Crystal record: HfV3CN2 (Imm2)

This crystal was built from HfNb3CN2 (Imm2; itself made from Nb4N3 by substitution) by replacing Nb by V.

The geometry is from r2SCAN (our DFT code, 500 eV cutoff) under symmetry constraints. Values from PBEsol (our DFT code) follow a separate relaxation.

Computing times, on virtual CPUs of a shared AMD EPYC server
Method | k-points | One run
r2SCAN (our DFT code) | 12×12×12 | 3.5 min on 1 CPU
PBEsol (our DFT code) | 12×12×12 | 1.9 min on 1 CPU
mTASK (VASP) | 12×12×12 | not given
r2SCAN+SOC (our DFT code) | 12×12×12 | 3.9 min on 2 CPUs
HSE06 (our DFT code) | 10×10×10 | 96 s on 8 CPUs
HSE03+SOC (our DFT code) | 10×10×10 | 5.6 min on 16 CPUs
One run is the wall time to compute the 7-atom cell from scratch, at fixed geometry with those k-points, plus any analysis of its bands, orbitals and charges, which differs between methods.

The formation energy's elemental references include diamond-cubic C. The resistivity is only the part that phonons cause in a perfect, ordered crystal, by the Boltzmann equation with harmonic phonons and no thermal expansion. In tests, half of 74 compounds measured 1.1 to 2 times r2SCAN's value, or 1.2 to 2.1 times PBEsol's, in part from their defects. A quarter measured more, carbides often several times as much, and a few about a third less than was computed. Spin-orbit coupling is left out, and can matter with Hf: in tests with Ta, W, Re, Ir and Pt, leaving it out put the resistivity 4 to 36% low. With a mean free path under about 3 nm a real metal's resistivity begins to saturate. That is left out, and may be why PBEsol puts titanium's and vanadium's about 25% high. Vanadium's is 60% high in r2SCAN, which makes its coupling too strong. The mean over directions is the inverse of the mean conductivity, and is near a polycrystal's value.

The crystal is orthorhombic (Imm2). Its primitive cell in extended XYZ format, in Å:
7
Lattice="-2.1237 2.1558 4.1024 2.1237 -2.1558 4.1024 2.1237 2.1558 -4.1024" pbc="T T T"
C 0 2.156 2.028
N 2.124 0 2.032
N 0 0 8.174
V 0 2.156 0.017
V 0 0 6.252
V 0 2.156 4.081
Hf 0 0 2.03

Property | Method and value
Formation energy (eV/atom) | r2SCAN gives −0.989, PBEsol gives −0.974
Volume per atom (Å³) | r2SCAN gives 10.73, PBEsol gives 10.53
Resistivity from phonons at 300 K (mean over directions), in μΩ cm | r2SCAN gives 101.2, PBEsol gives 72.3
Bulk modulus (GPa) | PBEsol gives 251

It has no band gap in r2SCAN, and the states at the Fermi level are mainly V d. It has none in HSE06 or HSE03+SOC either.

At 0 K, r2SCAN finds no imaginary vibration in a supercell of 448 atoms.